Computed properties of MgRh2Zn3 (P21/m)

The starting structure is a calculated one from the Alexandria database (agm005831667).

The geometry is from r2SCAN (VASP, 450 eV cutoff) under symmetry constraints. Single-point runs followed with the hybrid HSE06 (VASP). Values from PBEsol (VASP) and the machine-learned potential SevenNet-0 follow a separate relaxation.

Computing times, on virtual CPUs of a shared Intel Xeon server
Method | k-points | One run
r2SCAN (VASP) | 6×8×4 | not given
r2SCAN (GPAW) | 6×8×4 | 15 min on 8 CPUs
PBEsol (VASP) | 6×8×4 | not given
mBEEF (VASP) | 6×8×4 | not given
HSE06 (VASP) | 6×8×4 | not given
SevenNet-0 | n/a | under 1 s on 1 CPU
PBEsol+DMFT (w2dynamics) | 8×8×4 | not given
One run is the wall time to compute the 12-atom cell from scratch, at fixed geometry with those k-points, plus any analysis of its bands, orbitals and charges, which differs between methods. HSE06 (VASP) takes its exact exchange from every second k-point along each axis. DMFT's k-points and times are for primitive cells, which can have fewer atoms, and one run covers its bands and all the iterations of its loop.

HSE06 tends to make a metal's bands too wide and its moments too large, so a GGA is often nearer to measurement. The density of states is a broadened average over interpolated bands, and can be 20% or more from the value at the Fermi level itself.

The crystal is monoclinic (P21/m). Its primitive cell in fractional coordinates:
a, b, c = 5.232, 4.046, 7.999 Å; α, β, γ = 90°, 93.45°, 90°
Mg 0.1218 0.75 0.2802
Mg 0.8782 0.25 0.7198
Zn 0.1461 0.75 0.9396
Zn 0.8539 0.25 0.0604
Zn 0.6213 0.75 0.2154
Zn 0.3787 0.25 0.7846
Zn 0.6484 0.75 0.5487
Zn 0.3516 0.25 0.4513
Rh 0.1567 0.75 0.6186
Rh 0.8433 0.25 0.3814
Rh 0.6406 0.75 0.8831
Rh 0.3594 0.25 0.1169

At 0 K, SevenNet-0 finds no imaginary vibration in a supercell of 48 atoms.

Formation energy (eV/atom): r2SCAN gives −0.423, PBEsol gives −0.374, SevenNet-0 gives −0.446
Volume per atom (Å³): r2SCAN gives 14.08, PBEsol gives 13.91, SevenNet-0 gives 14.66
Bulk modulus (GPa): SevenNet-0 gives 120
Density of states within 0.4 eV of E_F (states/eV per atom): r2SCAN gives 0.37, HSE06 gives 0.28, PBEsol gives 0.38

It has no band gap in r2SCAN. It has none in HSE06 either. Dynamical mean-field theory (PBEsol+DMFT in w2dynamics; U = 4.5 eV and J = 0.67 eV on Rh d) describes the paramagnet at 600 K. Such results depend on U and J. The paramagnet is a Fermi liquid. It has a mass enhancement of 1.1 and no large unscreened d moment.